Relaxed structures: NbVS2Se2

In NbVS2Se2, the spins of the V atoms were started parallel, alternating in sign from one plane of V to the next, or absent. Indices refer to the conventional cell of the ordered crystal (P-3m1). The atoms, the lattice and the sizes of the moments relaxed in each state.

NbVS2Se2 (P-3m1), spins ferromagnetic, relaxed in rVV10 (our DFT code):
{"group": "P-3m1", "cell": {"a": 3.409, "c": 12.099}, "sites": [["Nb", "1a", 0, 0, 0], ["S", "2d", "1/3", "2/3", 0.1281], ["Se", "2d", "1/3", "2/3", 0.6298], ["V", "1b", 0, 0, 0.5]]}

NbVS2Se2 (P-3m1), spins ferromagnetic, relaxed in r2SCAN+rVV10 (VASP):
{"group": "P-3m1", "cell": {"a": 3.39, "c": 12.059}, "sites": [["Nb", "1a", 0, 0, 0], ["S", "2d", "1/3", "2/3", 0.1261], ["Se", "2d", "1/3", "2/3", 0.6277], ["V", "1b", 0, 0, 0.5]]}

NbVS2Se2 (P-3m1), spins alternating (0001) planes, relaxed in rVV10 (our DFT code):
{"group": "P-3m1", "cell": {"a": 3.407, "c": 12.118}, "sites": [["Nb", "1a", 0, 0, 0], ["S", "2d", "1/3", "2/3", 0.8719], ["Se", "2d", "1/3", "2/3", 0.3703], ["V", "1b", 0, 0, 0.5]]}

NbVS2Se2 (P-3m1), spins alternating (0001) planes, relaxed in r2SCAN+rVV10 (VASP):
{"group": "P-3m1", "cell": {"a": 3.388, "c": 12.073}, "sites": [["Nb", "1a", 0, 0, 0], ["S", "2d", "1/3", "2/3", 0.126], ["Se", "2d", "1/3", "2/3", 0.6275], ["V", "1b", 0, 0, 0.5]]}

NbVS2Se2 (P-3m1), no spin, relaxed in rVV10 (our DFT code):
{"group": "P-3m1", "cell": {"a": 3.395, "c": 12.128}, "sites": [["Nb", "1a", 0, 0, 0], ["S", "2d", "1/3", "2/3", 0.1285], ["Se", "2d", "1/3", "2/3", 0.6298], ["V", "1b", 0, 0, 0.5]]}

NbVS2Se2 (P-3m1), no spin, relaxed in r2SCAN+rVV10 (VASP):
{"group": "P-3m1", "cell": {"a": 3.355, "c": 12.115}, "sites": [["Nb", "1a", 0, 0, 0], ["S", "2d", "1/3", "2/3", 0.1268], ["Se", "2d", "1/3", "2/3", 0.6276], ["V", "1b", 0, 0, 0.5]]}
